Crystal record: Ag4Pt2InAl (P-6m2)

This crystal was modelled from Mg4Pt2InAl (P-6m2) by replacing Mg by Ag.

Method
Our DFT code relaxed the cell in r2SCAN, with our DFT code's soft PAW datasets, plane waves to 500 eV, Gaussian smearing of 0.1 eV. A copy was also relaxed with the hybrid HSE06 (our DFT code), PBEsol (our DFT code) and the machine-learned potential PET-OMAD-S.

Computing times, on virtual CPUs of a shared AMD EPYC server
Method | k-points | One run
r2SCAN (our DFT code) | 9×9×4 | 79 s on 1 CPU
r2SCAN (GPAW) | 9×9×4 | not given
PBEsol (our DFT code) | 9×9×4 | 50 s on 1 CPU
r2SCAN+SOC (our DFT code) | 9×9×4 | 80 s on 2 CPUs
HSE06 (our DFT code) | 7×7×3 | 66 s on 4 CPUs
PET-OMAD-S | n/a | under 1 s on 1 CPU
One run is the wall time to compute the 8-atom cell from scratch, at fixed geometry with those k-points, plus any analysis of its bands, orbitals and charges, which differs between methods.

A machine-learned potential finds that this structure, once disturbed, distorts and gains at least 27 meV per atom. HSE06 tends to make a metal's bands too wide and its moments too large, so a GGA is often nearer to measurement. The density of states is a broadened average over interpolated bands, and can be 20% or more from the value at the Fermi level itself.

Structure
The crystal is hexagonal (P-6m2). Its primitive cell in extended XYZ format, in Å:
8
Lattice="4.4596 0 0 -2.2298 3.8621 0 0 0 8.4887" pbc="T T T"
Ag 0 0 2.843
Ag 0 0 5.646
Ag 0 2.575 1.466
Ag 0 2.575 7.023
Al 2.23 1.287 4.244
In 2.23 1.287 0
Pt 0 0 0
Pt 0 2.575 4.244

Properties
Property | r2SCAN | HSE06 | PBEsol | PET-OMAD-S
Formation energy (eV/atom) | −0.212 | −0.261 | −0.173 | −0.170
Volume per atom (Å³) | 18.28 | 18.39 | 17.77 | 17.74
Bulk modulus (GPa) | n/a | 110 | 129 | 123
Density of states at E_F (states/eV per atom) | 0.40 | 0.25 | 0.44 | n/a
Highest phonon at Γ (cm⁻¹) | n/a | 236 | n/a | 261

It has no band gap in r2SCAN. It has none in HSE06 either. With 12×12×6 k-points in place of 9×9×4, r2SCAN gives a density of states at E_F of 0.36 states/eV per atom.

Stability
At 0 K, HSE06 finds no imaginary vibration at the zone centre, though PET-OMAD-S finds it unstable, with imaginary vibration at the zone centre (down to 29i cm⁻¹).